Relaxed structures: HfO2

The amount of Y in HfO2 was varied, by putting it in place of one Hf atom in cells of 24 and 12 atoms. In each cell the atoms and the lattice relaxed.

Y substituting for Hf in HfO2 (P21/c), 12.5% Y, spin-polarized, relaxed in PBEsol (VASP):
24
Lattice="-4.2657 -0.0135 5.192 5.1582 -5.1544 0.0132 5.1881 5.1836 0.0103" pbc="T T T"
O 7.521 -1.331 0.104
O 2.323 -1.28 0.168
O 0.456 0.925 0.776
O 5.602 0.953 0.838
Hf 3.905 -0.204 1.091
Hf 9.092 -0.194 1.096
Hf 1.728 -2.8 1.536
Hf 1.704 2.377 1.519
O 5.213 3.521 1.723
O 5.133 -1.678 1.811
O 3.374 -3.904 2.521
O 3.188 1.201 2.478
O 2.741 3.963 2.636
O 2.801 -1.28 2.737
O 1.044 -3.521 3.358
O 0.95 1.733 3.421
Hf 4.362 -2.367 3.699
Y 4.386 2.759 3.693
Hf -2.974 0.178 4.113
Hf 2.146 0.212 4.147
O 5.593 -0.851 4.389
O 0.452 -0.805 4.439
O -1.441 1.325 5.099
O 3.666 1.256 5.193

Y substituting for Hf in HfO2 (P21/c), 25% Y, spin-polarized, relaxed in PBEsol (VASP):
12
Lattice="-5.2087 -0.0327 0.0087 -0.0329 -5.2164 -0.0077 0.8929 0.0134 5.2317" pbc="T T T"
O -2.876 -1.35 0.147
O -4.817 -4.314 0.863
Hf -1.304 -0.23 1.088
Hf -3.489 -2.85 1.529
O -0.031 -1.723 1.676
O -1.925 -4.03 2.492
O -2.476 -1.263 2.68
O -4.112 -3.48 3.434
Y -0.818 -2.451 3.722
Hf -3.054 -5.057 4.148
O 0.396 -0.71 4.404
O -1.586 -3.955 5.212
